Relaxed structures: LaAg2Al2

Superlattices of LaAg2Al2 and LaAg2In2 were built with (001) interfaces. Each has n planes of Al and then n of In, and n was varied. Indices refer to the conventional cell of the ordered crystal (I4/mmm). Each stands free: its atoms and lattice relaxed, so the two kinds of layer share one in-plane lattice. The two pure crystals are given unstrained, in the same structure.

LaAg2Al2 (I4/mmm), relaxed in PBEsol (VASP):
{"group": "I4/mmm", "cell": {"a": 4.484, "c": 10.388}, "sites": [["Ag", "4d", 0, 0.5, 0.25], ["Al", "4e", 0, 0, 0.3772], ["La", "2a", 0, 0, 0]]}

LaAg2Al2 (I4/mmm), relaxed in TM (VASP):
{"group": "I4/mmm", "cell": {"a": 4.478, "c": 10.458}, "sites": [["Ag", "4d", 0, 0.5, 0.25], ["Al", "4e", 0, 0, 0.3786], ["La", "2a", 0, 0, 0]]}

LaAg2AlIn (I4mm), 1 + 1 superlattice, relaxed in PBEsol (VASP):
{"group": "I4mm", "cell": {"a": 4.578, "c": 10.636}, "sites": [["Ag", "4b", 0, 0.5, 0.2412], ["Al", "2a", 0, 0, 0.6306], ["In", "2a", 0, 0, 0.3839], ["La", "2a", 0, 0, 0.003]]}

LaAg2AlIn (I4mm), 1 + 1 superlattice, relaxed in TM (VASP):
{"group": "I4mm", "cell": {"a": 4.574, "c": 10.717}, "sites": [["Ag", "4b", 0, 0.5, 0.2417], ["Al", "2a", 0, 0, 0.6293], ["In", "2a", 0, 0, 0.3845], ["La", "2a", 0, 0, 0.0028]]}

LaAg2AlIn (P4/mmm), 2 + 2 superlattice, relaxed in PBEsol (VASP):
{"group": "P4/mmm", "cell": {"a": 4.565, "c": 10.732}, "sites": [["Ag", "4i", 0, 0.5, 0.2349], ["Al", "2h", 0.5, 0.5, 0.1195], ["In", "2g", 0, 0, 0.3732], ["La", "1a", 0, 0, 0], ["La", "1d", 0.5, 0.5, 0.5]]}

LaAg2AlIn (I4mm), 3 + 3 superlattice, relaxed in r2SCAN (VASP):
{"group": "I4mm", "cell": {"a": 4.609, "c": 32.571}, "sites": [["Ag", "4b", 0, 0.5, 0.0757], ["Ag", "4b", 0, 0.5, 0.2527], ["Ag", "4b", 0, 0.5, 0.4188], ["Al", "2a", 0, 0, 0.4581], ["Al", "2a", 0, 0, 0.537], ["Al", "2a", 0, 0, 0.8814], ["In", "2a", 0, 0, 0.1219], ["In", "2a", 0, 0, 0.2066], ["In", "2a", 0, 0, 0.8], ["La", "2a", 0, 0, 0.3388], ["La", "2a", 0, 0, 0.6641], ["La", "2a", 0, 0, 0.998]]}

LaAg2AlIn (I4mm), 3 + 3 superlattice, relaxed in PBEsol (VASP):
{"group": "I4mm", "cell": {"a": 4.558, "c": 32.25}, "sites": [["Ag", "4b", 0, 0.5, 0.076], ["Ag", "4b", 0, 0.5, 0.2526], ["Ag", "4b", 0, 0.5, 0.4187], ["Al", "2a", 0, 0, 0.458], ["Al", "2a", 0, 0, 0.5373], ["Al", "2a", 0, 0, 0.8811], ["In", "2a", 0, 0, 0.1221], ["In", "2a", 0, 0, 0.2067], ["In", "2a", 0, 0, 0.7996], ["La", "2a", 0, 0, 0.3384], ["La", "2a", 0, 0, 0.6645], ["La", "2a", 0, 0, 0.9981]]}

LaAg2AlIn (I4mm), 3 + 3 superlattice, relaxed in TM (VASP):
{"group": "I4mm", "cell": {"a": 4.552, "c": 32.528}, "sites": [["Ag", "4b", 0, 0.5, 0.0759], ["Ag", "4b", 0, 0.5, 0.2526], ["Ag", "4b", 0, 0.5, 0.4188], ["Al", "2a", 0, 0, 0.4585], ["Al", "2a", 0, 0, 0.5367], ["Al", "2a", 0, 0, 0.8808], ["In", "2a", 0, 0, 0.1222], ["In", "2a", 0, 0, 0.2062], ["In", "2a", 0, 0, 0.8], ["La", "2a", 0, 0, 0.3389], ["La", "2a", 0, 0, 0.6642], ["La", "2a", 0, 0, 0.9978]]}

LaAg2In2 (I4/mmm), relaxed in PBEsol (VASP):
{"group": "I4/mmm", "cell": {"a": 4.675, "c": 10.937}, "sites": [["Ag", "4d", 0, 0.5, 0.25], ["In", "4e", 0, 0, 0.3759], ["La", "2a", 0, 0, 0]]}

LaAg2In2 (I4/mmm), relaxed in TM (VASP):
{"group": "I4/mmm", "cell": {"a": 4.669, "c": 11.043}, "sites": [["Ag", "4d", 0, 0.5, 0.25], ["In", "4e", 0, 0, 0.3768], ["La", "2a", 0, 0, 0]]}
